Relaxed structures: VHfTaC3

A uniaxial stress strained VHfTaC3 along [0001]. Positive strain is tensile. The atoms and the rest of the lattice relaxed, so that the only stress is the imposed one.

VHfTaC3 (P-3m1), -1.6% uniaxial strain along [0001], relaxed in PBE (GPAW):
{"group": "P-3m1", "cell": {"a": 3.168, "c": 15.0}, "sites": [["C", "2c", 0, 0, 0.257], ["C", "2d", "1/3", "2/3", 0.4238], ["C", "2d", "1/3", "2/3", 0.9241], ["Hf", "2d", "1/3", "2/3", 0.1635], ["Ta", "2d", "1/3", "2/3", 0.6573], ["V", "1a", 0, 0, 0], ["V", "1b", 0, 0, 0.5]]}

VHfTaC3 (P-3m1), -0.8% uniaxial strain along [0001], relaxed in PBE (GPAW):
{"group": "P-3m1", "cell": {"a": 3.162, "c": 15.122}, "sites": [["C", "2c", 0, 0, 0.257], ["C", "2d", "1/3", "2/3", 0.4238], ["C", "2d", "1/3", "2/3", 0.9241], ["Hf", "2d", "1/3", "2/3", 0.1636], ["Ta", "2d", "1/3", "2/3", 0.6574], ["V", "1a", 0, 0, 0], ["V", "1b", 0, 0, 0.5]]}

VHfTaC3 (P-3m1), +0.8% uniaxial strain along [0001], relaxed in PBE (GPAW):
{"group": "P-3m1", "cell": {"a": 3.149, "c": 15.366}, "sites": [["C", "2c", 0, 0, 0.257], ["C", "2d", "1/3", "2/3", 0.4237], ["C", "2d", "1/3", "2/3", 0.9241], ["Hf", "2d", "1/3", "2/3", 0.1638], ["Ta", "2d", "1/3", "2/3", 0.6578], ["V", "1a", 0, 0, 0], ["V", "1b", 0, 0, 0.5]]}

VHfTaC3 (P-3m1), +1.6% uniaxial strain along [0001], relaxed in PBE (GPAW):
{"group": "P-3m1", "cell": {"a": 3.143, "c": 15.488}, "sites": [["C", "2c", 0, 0, 0.257], ["C", "2d", "1/3", "2/3", 0.4236], ["C", "2d", "1/3", "2/3", 0.9241], ["Hf", "2d", "1/3", "2/3", 0.1639], ["Ta", "2d", "1/3", "2/3", 0.658], ["V", "1a", 0, 0, 0], ["V", "1b", 0, 0, 0.5]]}

VHfTaC3 (P-3m1), +1.6% uniaxial strain along [0001], other dimensions held, relaxed in PBE (GPAW):
{"group": "P-3m1", "cell": {"a": 3.156, "c": 15.488}, "sites": [["C", "2c", 0, 0, 0.2571], ["C", "2d", "1/3", "2/3", 0.4235], ["C", "2d", "1/3", "2/3", 0.924], ["Hf", "2d", "1/3", "2/3", 0.1638], ["Ta", "2d", "1/3", "2/3", 0.6579], ["V", "1a", 0, 0, 0], ["V", "1b", 0, 0, 0.5]]}
